Relaxed structures: CeHf3Si4

A uniaxial stress strained CeHf3Si4 along [100]. Positive strain is tensile. Indices refer to the conventional cell of the ordered crystal (Pm). The atoms and the rest of the lattice relaxed, so that the only stress is the imposed one.

CeHf3Si4 (Pm), relaxed in r2SCAN (VASP):
{"group": "Pm", "cell": {"a": 5.366, "b": 3.806, "c": 7.193, "beta": 91.21}, "sites": [["Ce", "1b", 0.1272, 0.5, 0.1783], ["Hf", "1a", 0.623, 0, 0.3293], ["Hf", "1a", 0.8762, 0, 0.8169], ["Hf", "1b", 0.3787, 0.5, 0.6773], ["Si", "1a", 0.1375, 0, 0.4733], ["Si", "1a", 0.3657, 0, 0.945], ["Si", "1b", 0.6341, 0.5, 0.031], ["Si", "1b", 0.8576, 0.5, 0.549]]}

CeHf3Si4 (Pm), relaxed in PBEsol (VASP):
{"group": "Pm", "cell": {"a": 5.337, "b": 3.786, "c": 7.148, "beta": 91.23}, "sites": [["Ce", "1b", 0.1272, 0.5, 0.1784], ["Hf", "1a", 0.623, 0, 0.3276], ["Hf", "1a", 0.8759, 0, 0.8179], ["Hf", "1b", 0.3788, 0.5, 0.6774], ["Si", "1a", 0.1384, 0, 0.4728], ["Si", "1a", 0.3643, 0, 0.9455], ["Si", "1b", 0.6354, 0.5, 0.0316], ["Si", "1b", 0.857, 0.5, 0.5488]]}

CeHf3Si4 (Pm), -1% uniaxial strain along [100], relaxed in r2SCAN (VASP):
{"group": "Pm", "cell": {"a": 5.312, "b": 3.814, "c": 7.216, "beta": 91.16}, "sites": [["Ce", "1b", 0.1279, 0.5, 0.1798], ["Hf", "1a", 0.6235, 0, 0.3284], ["Hf", "1a", 0.8758, 0, 0.8158], ["Hf", "1b", 0.3776, 0.5, 0.6785], ["Si", "1a", 0.1385, 0, 0.4735], ["Si", "1a", 0.3648, 0, 0.9454], ["Si", "1b", 0.635, 0.5, 0.0299], ["Si", "1b", 0.8569, 0.5, 0.5487]]}

CeHf3Si4 (Pm), -1% uniaxial strain along [100], relaxed in PBEsol (VASP):
{"group": "Pm", "cell": {"a": 5.284, "b": 3.793, "c": 7.172, "beta": 91.17}, "sites": [["Ce", "1b", 0.1281, 0.5, 0.1801], ["Hf", "1a", 0.6236, 0, 0.3265], ["Hf", "1a", 0.8755, 0, 0.8166], ["Hf", "1b", 0.3775, 0.5, 0.6788], ["Si", "1a", 0.1394, 0, 0.4731], ["Si", "1a", 0.3635, 0, 0.9461], ["Si", "1b", 0.6363, 0.5, 0.0304], ["Si", "1b", 0.8562, 0.5, 0.5484]]}

CeHf3Si4 (Pm), -0.5% uniaxial strain along [100], relaxed in r2SCAN (VASP):
{"group": "Pm", "cell": {"a": 5.339, "b": 3.81, "c": 7.204, "beta": 91.18}, "sites": [["Ce", "1b", 0.1275, 0.5, 0.179], ["Hf", "1a", 0.6232, 0, 0.3288], ["Hf", "1a", 0.8761, 0, 0.8164], ["Hf", "1b", 0.3781, 0.5, 0.6779], ["Si", "1a", 0.138, 0, 0.4734], ["Si", "1a", 0.3652, 0, 0.9452], ["Si", "1b", 0.6346, 0.5, 0.0304], ["Si", "1b", 0.8573, 0.5, 0.5489]]}

CeHf3Si4 (Pm), -0.5% uniaxial strain along [100], relaxed in PBEsol (VASP):
{"group": "Pm", "cell": {"a": 5.311, "b": 3.789, "c": 7.16, "beta": 91.2}, "sites": [["Ce", "1b", 0.1276, 0.5, 0.1792], ["Hf", "1a", 0.6233, 0, 0.3271], ["Hf", "1a", 0.8757, 0, 0.8173], ["Hf", "1b", 0.3781, 0.5, 0.6781], ["Si", "1a", 0.1389, 0, 0.4729], ["Si", "1a", 0.3639, 0, 0.9458], ["Si", "1b", 0.6358, 0.5, 0.031], ["Si", "1b", 0.8566, 0.5, 0.5486]]}

CeHf3Si4 (Pm), +0.5% uniaxial strain along [100], relaxed in r2SCAN (VASP):
{"group": "Pm", "cell": {"a": 5.392, "b": 3.802, "c": 7.182, "beta": 91.23}, "sites": [["Ce", "1b", 0.1268, 0.5, 0.1776], ["Hf", "1a", 0.6228, 0, 0.3296], ["Hf", "1a", 0.8764, 0, 0.8174], ["Hf", "1b", 0.3793, 0.5, 0.6767], ["Si", "1a", 0.1371, 0, 0.4732], ["Si", "1a", 0.3661, 0, 0.9448], ["Si", "1b", 0.6337, 0.5, 0.0315], ["Si", "1b", 0.8579, 0.5, 0.5492]]}

CeHf3Si4 (Pm), +0.5% uniaxial strain along [100], relaxed in PBEsol (VASP):
{"group": "Pm", "cell": {"a": 5.364, "b": 3.782, "c": 7.136, "beta": 91.25}, "sites": [["Ce", "1b", 0.1268, 0.5, 0.1776], ["Hf", "1a", 0.6227, 0, 0.3281], ["Hf", "1a", 0.8762, 0, 0.8184], ["Hf", "1b", 0.3794, 0.5, 0.6768], ["Si", "1a", 0.1379, 0, 0.4727], ["Si", "1a", 0.3648, 0, 0.9453], ["Si", "1b", 0.6349, 0.5, 0.0322], ["Si", "1b", 0.8573, 0.5, 0.5489]]}

CeHf3Si4 (Pm), +1% uniaxial strain along [100], relaxed in r2SCAN (VASP):
{"group": "Pm", "cell": {"a": 5.419, "b": 3.798, "c": 7.172, "beta": 91.26}, "sites": [["Ce", "1b", 0.1265, 0.5, 0.1769], ["Hf", "1a", 0.6225, 0, 0.33], ["Hf", "1a", 0.8765, 0, 0.8179], ["Hf", "1b", 0.3798, 0.5, 0.6762], ["Si", "1a", 0.1366, 0, 0.4732], ["Si", "1a", 0.3665, 0, 0.9446], ["Si", "1b", 0.6334, 0.5, 0.0319], ["Si", "1b", 0.8582, 0.5, 0.5493]]}

CeHf3Si4 (Pm), +1% uniaxial strain along [100], relaxed in PBEsol (VASP):
{"group": "Pm", "cell": {"a": 5.391, "b": 3.779, "c": 7.125, "beta": 91.29}, "sites": [["Ce", "1b", 0.1265, 0.5, 0.1768], ["Hf", "1a", 0.6224, 0, 0.3286], ["Hf", "1a", 0.8764, 0, 0.819], ["Hf", "1b", 0.38, 0.5, 0.6761], ["Si", "1a", 0.1374, 0, 0.4727], ["Si", "1a", 0.3652, 0, 0.9451], ["Si", "1b", 0.6346, 0.5, 0.0327], ["Si", "1b", 0.8576, 0.5, 0.5491]]}

CeHf3Si4 (Pm), +1% uniaxial strain along [100], other dimensions held, relaxed in r2SCAN (VASP):
{"group": "Pm", "cell": {"a": 5.419, "b": 3.805, "c": 7.195, "beta": 91.24}, "sites": [["Ce", "1b", 0.1267, 0.5, 0.1772], ["Hf", "1a", 0.6227, 0, 0.3301], ["Hf", "1a", 0.8766, 0, 0.8175], ["Hf", "1b", 0.3795, 0.5, 0.6765], ["Si", "1a", 0.1369, 0, 0.4732], ["Si", "1a", 0.3663, 0, 0.9446], ["Si", "1b", 0.6335, 0.5, 0.0317], ["Si", "1b", 0.8579, 0.5, 0.5493]]}

CeHf3Si4 (Pm), +1% uniaxial strain along [100], other dimensions held, relaxed in PBEsol (VASP):
{"group": "Pm", "cell": {"a": 5.391, "b": 3.786, "c": 7.148, "beta": 91.24}, "sites": [["Ce", "1b", 0.1266, 0.5, 0.1772], ["Hf", "1a", 0.6227, 0, 0.3284], ["Hf", "1a", 0.8763, 0, 0.8186], ["Hf", "1b", 0.3796, 0.5, 0.6765], ["Si", "1a", 0.1378, 0, 0.4727], ["Si", "1a", 0.365, 0, 0.9451], ["Si", "1b", 0.6347, 0.5, 0.0324], ["Si", "1b", 0.8573, 0.5, 0.549]]}
